Relaxed structures: LiCoO2

A uniaxial stress strained LiCoO2 along [1-100]. Positive strain is tensile. The atoms and the rest of the lattice relaxed, so that the only stress is the imposed one.

LiCoO2 (R-3m), relaxed in SCAN+rVV10 (VASP):
{"group": "R-3m", "cell": {"a": 2.803, "c": 13.884}, "sites": [["Co", "3b", 0, 0, 0.5], ["Li", "3a", 0, 0, 0], ["O", "6c", 0, 0, 0.2403]]}

LiCoO2 (R-3m), relaxed in r2SCAN+rVV10 (our DFT code):
{"group": "R-3m", "cell": {"a": 2.802, "c": 13.873}, "sites": [["Co", "3b", 0, 0, 0.5], ["Li", "3a", 0, 0, 0], ["O", "6c", 0, 0, 0.24]]}

LiCoO2 (R-3m), +1.2% uniaxial strain along [1-100], relaxed in r2SCAN (our DFT code):
{"group": "C2/m", "cell": {"a": 4.924, "b": 2.801, "c": 4.92, "beta": 109.56}, "sites": [["Co", "2d", 0, 0.5, 0.5], ["Li", "2a", 0, 0, 0], ["O", "4i", 0.2408, 0, 0.7183]]}

LiCoO2 (R-3m), +1.2% uniaxial strain along [1-100], relaxed in PBEsol (our DFT code):
{"group": "C2/m", "cell": {"a": 4.936, "b": 2.807, "c": 4.875, "beta": 109.79}, "sites": [["Co", "2d", 0, 0.5, 0.5], ["Li", "2a", 0, 0, 0], ["O", "4i", 0.2401, 0, 0.7164]]}

LiCoO2 (R-3m), +1.2% uniaxial strain along [1-100], relaxed in PBEsol+U (VASP):
{"group": "C2/m", "cell": {"a": 4.886, "b": 2.78, "c": 4.921, "beta": 109.35}, "sites": [["Co", "2d", 0, 0.5, 0.5], ["Li", "2a", 0, 0, 0], ["O", "4i", 0.2408, 0, 0.7184]]}

LiCoO2 (R-3m), +1.2% uniaxial strain along [1-100], relaxed in SCAN+rVV10 (VASP):
{"group": "C2/m", "cell": {"a": 4.913, "b": 2.795, "c": 4.897, "beta": 109.49}, "sites": [["Co", "2d", 0, 0.5, 0.5], ["Li", "2a", 0, 0, 0], ["O", "4i", 0.2411, 0, 0.7202]]}

LiCoO2 (R-3m), +1.2% uniaxial strain along [1-100], relaxed in r2SCAN+rVV10 (our DFT code):
{"group": "C2/m", "cell": {"a": 4.912, "b": 2.794, "c": 4.896, "beta": 109.6}, "sites": [["Co", "2d", 0, 0.5, 0.5], ["Li", "2a", 0, 0, 0], ["O", "4i", 0.2412, 0, 0.7195]]}

LiCoO2 (R-3m), +2.4% uniaxial strain along [1-100], relaxed in r2SCAN (our DFT code):
{"group": "C2/m", "cell": {"a": 4.982, "b": 2.794, "c": 4.921, "beta": 109.94}, "sites": [["Co", "2d", 0, 0.5, 0.5], ["Li", "2a", 0, 0, 0], ["O", "4i", 0.2421, 0, 0.7178]]}

LiCoO2 (R-3m), +2.4% uniaxial strain along [1-100], relaxed in PBEsol (our DFT code):
{"group": "C2/m", "cell": {"a": 4.994, "b": 2.799, "c": 4.875, "beta": 110.18}, "sites": [["Co", "2d", 0, 0.5, 0.5], ["Li", "2a", 0, 0, 0], ["O", "4i", 0.2414, 0, 0.7158]]}

LiCoO2 (R-3m), +2.4% uniaxial strain along [1-100], relaxed in PBEsol+U (VASP):
{"group": "C2/m", "cell": {"a": 4.944, "b": 2.773, "c": 4.919, "beta": 109.68}, "sites": [["Co", "2d", 0, 0.5, 0.5], ["Li", "2a", 0, 0, 0], ["O", "4i", 0.2419, 0, 0.7179]]}

LiCoO2 (R-3m), +2.4% uniaxial strain along [1-100], relaxed in SCAN+rVV10 (VASP):
{"group": "C2/m", "cell": {"a": 4.971, "b": 2.788, "c": 4.896, "beta": 109.89}, "sites": [["Co", "2d", 0, 0.5, 0.5], ["Li", "2a", 0, 0, 0], ["O", "4i", 0.2424, 0, 0.7198]]}

LiCoO2 (R-3m), +2.4% uniaxial strain along [1-100], relaxed in r2SCAN+rVV10 (our DFT code):
{"group": "C2/m", "cell": {"a": 4.97, "b": 2.787, "c": 4.895, "beta": 109.97}, "sites": [["Co", "2d", 0, 0.5, 0.5], ["Li", "2a", 0, 0, 0], ["O", "4i", 0.2425, 0, 0.719]]}

LiCoO2 (R-3m), +3.6% uniaxial strain along [1-100], relaxed in r2SCAN (our DFT code):
{"group": "C2/m", "cell": {"a": 5.04, "b": 2.786, "c": 4.923, "beta": 110.36}, "sites": [["Co", "2d", 0, 0.5, 0.5], ["Li", "2a", 0, 0, 0], ["O", "4i", 0.2435, 0, 0.7173]]}

LiCoO2 (R-3m), +3.6% uniaxial strain along [1-100], relaxed in PBEsol (our DFT code):
{"group": "C2/m", "cell": {"a": 5.053, "b": 2.791, "c": 4.876, "beta": 110.61}, "sites": [["Co", "2d", 0, 0.5, 0.5], ["Li", "2a", 0, 0, 0], ["O", "4i", 0.2426, 0, 0.7153]]}

LiCoO2 (R-3m), +3.6% uniaxial strain along [1-100], relaxed in PBEsol+U (VASP):
{"group": "C2/m", "cell": {"a": 5.002, "b": 2.766, "c": 4.919, "beta": 110.05}, "sites": [["Co", "2d", 0, 0.5, 0.5], ["Li", "2a", 0, 0, 0], ["O", "4i", 0.2431, 0, 0.7174]]}

LiCoO2 (R-3m), +3.6% uniaxial strain along [1-100], relaxed in SCAN+rVV10 (VASP):
{"group": "C2/m", "cell": {"a": 5.029, "b": 2.781, "c": 4.896, "beta": 110.31}, "sites": [["Co", "2d", 0, 0.5, 0.5], ["Li", "2a", 0, 0, 0], ["O", "4i", 0.2438, 0, 0.7194]]}

LiCoO2 (R-3m), +3.6% uniaxial strain along [1-100], relaxed in r2SCAN+rVV10 (our DFT code):
{"group": "C2/m", "cell": {"a": 5.028, "b": 2.779, "c": 4.895, "beta": 110.34}, "sites": [["Co", "2d", 0, 0.5, 0.5], ["Li", "2a", 0, 0, 0], ["O", "4i", 0.2437, 0, 0.7185]]}

LiCoO2 (R-3m), +3.6% uniaxial strain along [1-100], other dimensions held, relaxed in r2SCAN (our DFT code):
{"group": "C2/m", "cell": {"a": 5.04, "b": 2.809, "c": 4.943, "beta": 109.87}, "sites": [["Co", "2d", 0, 0.5, 0.5], ["Li", "2a", 0, 0, 0], ["O", "4i", 0.2411, 0, 0.7157]]}

LiCoO2 (R-3m), +3.6% uniaxial strain along [1-100], other dimensions held, relaxed in PBEsol (our DFT code):
{"group": "C2/m", "cell": {"a": 5.053, "b": 2.816, "c": 4.899, "beta": 110.11}, "sites": [["Co", "2d", 0, 0.5, 0.5], ["Li", "2a", 0, 0, 0], ["O", "4i", 0.2401, 0, 0.7133]]}

LiCoO2 (R-3m), +3.6% uniaxial strain along [1-100], other dimensions held, relaxed in PBEsol+U (VASP):
{"group": "C2/m", "cell": {"a": 5.002, "b": 2.787, "c": 4.945, "beta": 109.7}, "sites": [["Co", "2d", 0, 0.5, 0.5], ["Li", "2a", 0, 0, 0], ["O", "4i", 0.2413, 0, 0.7158]]}

LiCoO2 (R-3m), +3.6% uniaxial strain along [1-100], other dimensions held, relaxed in SCAN+rVV10 (VASP):
{"group": "C2/m", "cell": {"a": 5.029, "b": 2.803, "c": 4.922, "beta": 109.91}, "sites": [["Co", "2d", 0, 0.5, 0.5], ["Li", "2a", 0, 0, 0], ["O", "4i", 0.2418, 0, 0.7177]]}

LiCoO2 (R-3m), +3.6% uniaxial strain along [1-100], other dimensions held, relaxed in r2SCAN+rVV10 (our DFT code):
{"group": "C2/m", "cell": {"a": 5.028, "b": 2.802, "c": 4.918, "beta": 109.92}, "sites": [["Co", "2d", 0, 0.5, 0.5], ["Li", "2a", 0, 0, 0], ["O", "4i", 0.2415, 0, 0.7168]]}
